Relaxed structures: Pb5SnS5Te

Biaxial strain was applied to Pb5SnS5Te in the (11-20) plane. Positive strain is tensile. Indices refer to the conventional cell of the ordered crystal (P3m1). The atoms and the rest of the lattice relaxed, so that the only stress is the imposed one.

Pb5SnS5Te (P3m1), -1% biaxial strain in the (11-20) plane, relaxed in r2SCAN+rVV10:
{"group": "Cm", "cell": {"a": 7.084, "b": 4.169, "c": 22.629, "beta": 90.0}, "sites": [["Pb", "2a", 0.0014, 0, 0.1837], ["Pb", "2a", 0.002, 0, 0.8572], ["Pb", "2a", 0.498, 0.5, 0.0205], ["Pb", "2a", 0.498, 0.5, 0.3469], ["Pb", "2a", 0.4989, 0.5, 0.6942], ["S", "2a", 0.1628, 0.5, 0.416], ["S", "2a", 0.1632, 0.5, 0.0891], ["S", "2a", 0.1638, 0.5, 0.7626], ["S", "2a", 0.3363, 0, 0.2524], ["S", "2a", 0.3369, 0, 0.9258], ["Sn", "2a", 0.0017, 0, 0.506], ["Te", "2a", 0.3371, 0, 0.5872]]}

Pb5SnS5Te (P3m1), -1% biaxial strain in the (11-20) plane, relaxed in rVV10:
{"group": "Cm", "cell": {"a": 7.207, "b": 4.238, "c": 22.733, "beta": 90.0}, "sites": [["Pb", "2a", 0.0008, 0, 0.1823], ["Pb", "2a", 0.0013, 0, 0.8563], ["Pb", "2a", 0.4987, 0.5, 0.0194], ["Pb", "2a", 0.499, 0.5, 0.3453], ["Pb", "2a", 0.4991, 0.5, 0.6935], ["S", "2a", 0.1637, 0.5, 0.4168], ["S", "2a", 0.1637, 0.5, 0.0903], ["S", "2a", 0.164, 0.5, 0.7642], ["S", "2a", 0.3359, 0, 0.2534], ["S", "2a", 0.3362, 0, 0.9272], ["Sn", "2a", 0.001, 0, 0.5046], ["Te", "2a", 0.3365, 0, 0.5883]]}

Pb5SnS5Te (P3m1), -2% biaxial strain in the (11-20) plane, relaxed in r2SCAN+rVV10:
{"group": "Cm", "cell": {"a": 7.012, "b": 4.206, "c": 22.401, "beta": 90.0}, "sites": [["Pb", "2a", 0.0024, 0, 0.1829], ["Pb", "2a", 0.0036, 0, 0.8565], ["Pb", "2a", 0.4964, 0.5, 0.0198], ["Pb", "2a", 0.4968, 0.5, 0.3461], ["Pb", "2a", 0.4978, 0.5, 0.6934], ["S", "2a", 0.1594, 0.5, 0.4169], ["S", "2a", 0.1598, 0.5, 0.09], ["S", "2a", 0.1608, 0.5, 0.7634], ["S", "2a", 0.3392, 0, 0.2533], ["S", "2a", 0.3402, 0, 0.9267], ["Sn", "2a", 0.003, 0, 0.505], ["Te", "2a", 0.3407, 0, 0.5876]]}

Pb5SnS5Te (P3m1), -2% biaxial strain in the (11-20) plane, relaxed in rVV10:
{"group": "Cm", "cell": {"a": 7.134, "b": 4.276, "c": 22.504, "beta": 90.0}, "sites": [["Pb", "2a", 0.0012, 0, 0.1814], ["Pb", "2a", 0.002, 0, 0.8554], ["Pb", "2a", 0.4979, 0.5, 0.0185], ["Pb", "2a", 0.4984, 0.5, 0.6925], ["Pb", "2a", 0.4986, 0.5, 0.3444], ["S", "2a", 0.1608, 0.5, 0.418], ["S", "2a", 0.1609, 0.5, 0.0913], ["S", "2a", 0.1613, 0.5, 0.7651], ["S", "2a", 0.3386, 0, 0.2544], ["S", "2a", 0.339, 0, 0.9282], ["Sn", "2a", 0.0015, 0, 0.5036], ["Te", "2a", 0.3398, 0, 0.5888]]}

Pb5SnS5Te (P3m1), -3% biaxial strain in the (11-20) plane, relaxed in r2SCAN+rVV10 (doubtful: two programs disagree under rVV10):
{"group": "Cm", "cell": {"a": 6.941, "b": 4.246, "c": 22.172, "beta": 90.0}, "sites": [["Pb", "2a", 0.0029, 0, 0.1821], ["Pb", "2a", 0.0046, 0, 0.8556], ["Pb", "2a", 0.4954, 0.5, 0.0189], ["Pb", "2a", 0.4966, 0.5, 0.3452], ["Pb", "2a", 0.4969, 0.5, 0.6925], ["S", "2a", 0.1563, 0.5, 0.418], ["S", "2a", 0.1565, 0.5, 0.091], ["S", "2a", 0.1577, 0.5, 0.7643], ["S", "2a", 0.3422, 0, 0.2543], ["S", "2a", 0.3435, 0, 0.9276], ["Sn", "2a", 0.0034, 0, 0.504], ["Te", "2a", 0.3441, 0, 0.5881]]}

Pb5SnS5Te (P3m1), -3% biaxial strain in the (11-20) plane, relaxed in rVV10 (doubtful: two programs disagree under rVV10):
{"group": "Cm", "cell": {"a": 7.061, "b": 4.318, "c": 22.274, "beta": 90.0}, "sites": [["Pb", "2a", 0.0013, 0, 0.1805], ["Pb", "2a", 0.0024, 0, 0.8545], ["Pb", "2a", 0.4975, 0.5, 0.0175], ["Pb", "2a", 0.4977, 0.5, 0.6916], ["Pb", "2a", 0.4989, 0.5, 0.3434], ["S", "2a", 0.1578, 0.5, 0.0923], ["S", "2a", 0.158, 0.5, 0.4191], ["S", "2a", 0.1581, 0.5, 0.766], ["S", "2a", 0.3415, 0, 0.2555], ["S", "2a", 0.3419, 0, 0.9291], ["Sn", "2a", 0.0015, 0, 0.5026], ["Te", "2a", 0.3432, 0, 0.5894]]}

Pb5SnS5Te (P3m1), -3% biaxial strain in the (11-20) plane, other dimensions held, relaxed in r2SCAN+rVV10:
{"group": "Cm", "cell": {"a": 6.941, "b": 4.131, "c": 22.172, "beta": 90.0}, "sites": [["Pb", "2a", 0.0009, 0, 0.1805], ["Pb", "2a", 0.0014, 0, 0.8543], ["Pb", "2a", 0.4982, 0.5, 0.0174], ["Pb", "2a", 0.499, 0.5, 0.6911], ["Pb", "2a", 0.4994, 0.5, 0.3435], ["S", "2a", 0.1614, 0.5, 0.0925], ["S", "2a", 0.1617, 0.5, 0.4196], ["S", "2a", 0.1622, 0.5, 0.766], ["S", "2a", 0.3381, 0, 0.2558], ["S", "2a", 0.3383, 0, 0.9293], ["Sn", "2a", 0.0009, 0, 0.5026], ["Te", "2a", 0.3386, 0, 0.589]]}

Pb5SnS5Te (P3m1), -3% biaxial strain in the (11-20) plane, other dimensions held, relaxed in rVV10:
{"group": "Cm", "cell": {"a": 7.061, "b": 4.203, "c": 22.274, "beta": 90.0}, "sites": [["Pb", "2a", 0.0003, 0, 0.8521], ["Pb", "2a", 0.0008, 0, 0.3409], ["Pb", "2a", 0.4994, 0.5, 0.0151], ["Pb", "2a", 0.4994, 0.5, 0.6893], ["Pb", "2a", 0.5, 0.5, 0.1779], ["S", "2a", 0.1619, 0.5, 0.0949], ["S", "2a", 0.1621, 0.5, 0.7687], ["S", "2a", 0.1624, 0.5, 0.4218], ["S", "2a", 0.3379, 0, 0.9318], ["S", "2a", 0.338, 0, 0.258], ["Sn", "2a", 0.4996, 0.5, 0.5003], ["Te", "2a", 0.3382, 0, 0.5909]]}
